SnPbSiO6 (P2)

This crystal was modelled from SnGeSiO6 (P2; itself made from SiO2 by substitution) by replacing Ge by Pb.

Method
GPAW relaxed the cell in LDA, with GPAW's LDA PAW data sets, plane waves to 800 eV, Gaussian smearing of 0.02 eV. That geometry also served for the hybrid HSE06@PBE (GPAW) and mBJ (VASP). A copy was also relaxed with the machine-learned potential MACE-MPA-0.

Computing times, on virtual CPUs of a shared server
Method | k-points | One run
LDA (GPAW) | 5×4×5 | 4.9 min on 2 CPUs
mBJ (VASP) | 5×4×5 | not given
HSE06@PBE (GPAW) | 3×2×3 | 2.8 min on 2 CPUs
MACE-MPA-0 | n/a | under 1 s on 1 CPU
One run is the wall time to compute the 9-atom cell from scratch, at fixed geometry with those k-points, plus any analysis of its bands, orbitals and charges, which differs between methods.

A machine-learned potential finds that this structure, once disturbed, distorts and gains at least 46 meV per atom. Spin-orbit coupling is left out of the properties listed below, though the crystal holds Pb.

Properties
Property | Method and value
Band gap (eV) | LDA gives 1.57, HSE06@PBE gives 3.31, mBJ gives 3.41
Formation energy (eV/atom) | LDA gives −1.694, MACE-MPA-0 gives −1.617
Volume per atom (Å³) | LDA gives 19.09, MACE-MPA-0 gives 19.96
Harmonic-mean electron mass (m_e) | LDA gives 0.509

In LDA the gap is indirect; the valence edge is mainly O p; the conduction edge is mainly O p and Pb s.

Stability
At 0 K, MACE-MPA-0 finds it unstable, with imaginary vibration at the zone centre (down to 102i cm⁻¹).

Structure
The crystal is monoclinic (P2). Its primitive cell in POSCAR format:
SnPbSiO6
1.0
5.5263 0 0.1069
0 6.2029 0
-2.6686 0 4.9595
O Si Pb Sn
6 1 1 1
Direct
0.7735 0.5155 0.632
0.174 0.1681 0.8392
0.5071 0.8109 0.7392
0.2265 0.5155 0.368
0.826 0.1681 0.1608
0.4929 0.8109 0.2608
0.5 0.6646 0.5
0 0.3464 0.5
0.5 0.9998 0

Si has 4 O at 1.61 to 1.63 Å; Sn has 4 O at 1.89 to 1.91 Å; Pb has 4 O at 2.02 to 2.03 Å.